Relaxed structures: NbW3Mo

Films of NbW3Mo with (010) faces were cut to different thicknesses. Each has the bulk's composition, and bare surfaces. Indices refer to the conventional cell of the ordered crystal (Fmm2). The in-plane lattice was held at the bulk's, and all atoms relaxed.

The (010) surface of NbW3Mo (Fmm2), 4.5 Å film, relaxed in r2SCAN:
10
Lattice="11.417 0.0016 0 -0.4436 3.1499 0 0 0 15.2393" pbc="T T F"
Nb 4.262 2.206 6.404
W 2.299 0.324 6.62
W 6.668 0.939 6.605
W 8.696 2.831 6.636
Mo -0.199 1.578 6.655
Mo 0.022 0.003 8.584
W 8.917 1.256 8.604
W 2.077 1.899 8.62
W 6.446 2.514 8.635
Nb 4.484 0.631 8.835

The (010) surface of NbW3Mo (Fmm2), 4.5 Å film, relaxed in PBEsol:
10
Lattice="11.3448 0.0001 0 -0.4412 3.133 0 0 0 15.2393" pbc="T T F"
Nb 4.234 2.194 6.421
W 2.279 0.321 6.619
W 6.627 0.933 6.606
W 8.645 2.815 6.637
Mo -0.199 1.57 6.658
Mo 0.022 0.003 8.581
W 8.866 1.249 8.602
W 2.059 1.888 8.62
W 6.406 2.5 8.633
Nb 4.454 0.627 8.818

The (010) surface of NbW3Mo (Fmm2), 6.7 Å film, relaxed in r2SCAN:
15
Lattice="11.417 0.0016 0 -0.4436 3.1499 0 0 0 17.4786" pbc="T T F"
Nb 4.258 2.206 6.394
W 2.168 0.305 6.583
W 6.784 0.955 6.57
Mo 11.181 1.575 6.58
W 8.749 2.838 6.586
Mo 0.001 0 8.739
Nb 4.478 0.631 8.739
W 8.962 1.262 8.739
W 2.004 1.888 8.739
W 6.506 2.522 8.739
W 2.168 0.305 10.896
W 6.784 0.955 10.909
Mo 11.181 1.575 10.898
W 8.749 2.838 10.893
Nb 4.258 2.206 11.085

The (010) surface of NbW3Mo (Fmm2), 6.7 Å film, relaxed in PBEsol:
15
Lattice="11.3448 0.0001 0 -0.4412 3.133 0 0 0 17.4786" pbc="T T F"
Nb 4.228 2.193 6.416
W 2.163 0.305 6.591
W 6.732 0.948 6.581
Mo 11.108 1.564 6.599
W 8.698 2.822 6.596
Mo 0.003 0 8.739
Nb 4.448 0.626 8.739
W 8.904 1.254 8.739
W 1.994 1.878 8.739
W 6.461 2.507 8.739
W 2.163 0.305 10.888
W 6.732 0.948 10.898
Mo 11.108 1.564 10.88
W 8.698 2.822 10.883
Nb 4.228 2.193 11.062

The (010) surface of NbW3Mo (Fmm2), 9.0 Å film, relaxed in r2SCAN:
20
Lattice="11.417 0.0016 0 -0.4436 3.1499 0 0 0 19.718" pbc="T T F"
Nb 4.255 2.205 6.417
W 2.177 0.307 6.583
W 6.785 0.956 6.571
Mo 11.174 1.574 6.583
W 8.75 2.838 6.578
Nb 4.478 0.631 8.707
W 8.969 1.263 8.741
W 1.977 1.885 8.724
W 6.535 2.526 8.722
Mo 10.962 3.15 8.734
W 2.199 0.31 10.994
W 6.757 0.952 10.996
Mo 11.184 1.575 10.984
Nb 4.257 2.206 11.011
W 8.747 2.838 10.977
W 8.972 1.263 13.14
W 1.955 1.881 13.135
W 6.563 2.53 13.147
Mo 10.953 3.149 13.135
Nb 4.477 0.63 13.301

The (010) surface of NbW3Mo (Fmm2), 9.0 Å film, relaxed in PBEsol:
20
Lattice="11.3448 0.0001 0 -0.4412 3.133 0 0 0 19.718" pbc="T T F"
Nb 4.228 2.193 6.451
W 2.163 0.305 6.6
W 6.738 0.949 6.589
Mo 11.105 1.564 6.6
W 8.697 2.822 6.591
Nb 4.448 0.626 8.717
W 8.914 1.255 8.748
W 1.966 1.874 8.735
W 6.49 2.512 8.731
Mo 10.893 3.132 8.742
W 2.187 0.308 10.983
W 6.711 0.945 10.987
Mo 11.114 1.565 10.976
Nb 4.228 2.193 11.001
W 8.693 2.822 10.97
W 8.918 1.256 13.127
W 1.943 1.871 13.118
W 6.517 2.515 13.129
Mo 10.884 3.13 13.118
Nb 4.448 0.626 13.267
